Relaxed structures: ZrNbNi2Si4

In ZrNbNi2Si4, every Nb atom was replaced by V, Mo or Ta. Each began in the structure of ZrNbNi2Si4, and the atoms and the lattice relaxed within its symmetry.

ZrNbNi2Si4 (P4mm), relaxed in vdW-DF3-opt2 (Quantum ESPRESSO):
{"group": "P4mm", "cell": {"a": 3.612, "c": 8.856}, "sites": [["Nb", "1b", 0.5, 0.5, 0.4718], ["Ni", "2c", 0, 0.5, 0.7311], ["Si", "1a", 0, 0, 0.5673], ["Si", "1b", 0.5, 0.5, 0.8897], ["Si", "2c", 0, 0.5, 0.2468], ["Zr", "1a", 0, 0, 0.005]]}

ZrVNi2Si4 (P4mm), spin-polarized, relaxed in PBEsol (Quantum ESPRESSO):
{"group": "P4mm", "cell": {"a": 3.551, "c": 8.562}, "sites": [["Ni", "2c", 0, 0.5, 0.7227], ["Si", "1a", 0, 0, 0.5512], ["Si", "1b", 0.5, 0.5, 0.8887], ["Si", "2c", 0, 0.5, 0.2602], ["V", "1b", 0.5, 0.5, 0.4744], ["Zr", "1a", 0, 0, 0.0096]]}

ZrMoNi2Si4 (P4mm), relaxed in PBEsol (Quantum ESPRESSO):
{"group": "P4mm", "cell": {"a": 3.558, "c": 8.712}, "sites": [["Mo", "1b", 0.5, 0.5, 0.4689], ["Ni", "2c", 0, 0.5, 0.7282], ["Si", "1a", 0, 0, 0.5627], ["Si", "1b", 0.5, 0.5, 0.8908], ["Si", "2c", 0, 0.5, 0.2513], ["Zr", "1a", 0, 0, 0.0083]]}

ZrMoNi2Si4 (P4mm), relaxed in vdW-DF3-opt2 (Quantum ESPRESSO):
{"group": "P4mm", "cell": {"a": 3.578, "c": 8.782}, "sites": [["Mo", "1b", 0.5, 0.5, 0.4683], ["Ni", "2c", 0, 0.5, 0.7284], ["Si", "1a", 0, 0, 0.5638], ["Si", "1b", 0.5, 0.5, 0.8901], ["Si", "2c", 0, 0.5, 0.2511], ["Zr", "1a", 0, 0, 0.0086]]}

ZrTaNi2Si4 (P4mm), spin-polarized, relaxed in PBEsol (Quantum ESPRESSO):
{"group": "P4mm", "cell": {"a": 3.596, "c": 8.741}, "sites": [["Ni", "2c", 0, 0.5, 0.7301], ["Si", "1a", 0, 0, 0.5659], ["Si", "1b", 0.5, 0.5, 0.8908], ["Si", "2c", 0, 0.5, 0.2473], ["Ta", "1b", 0.5, 0.5, 0.4735], ["Zr", "1a", 0, 0, 0.0046]]}
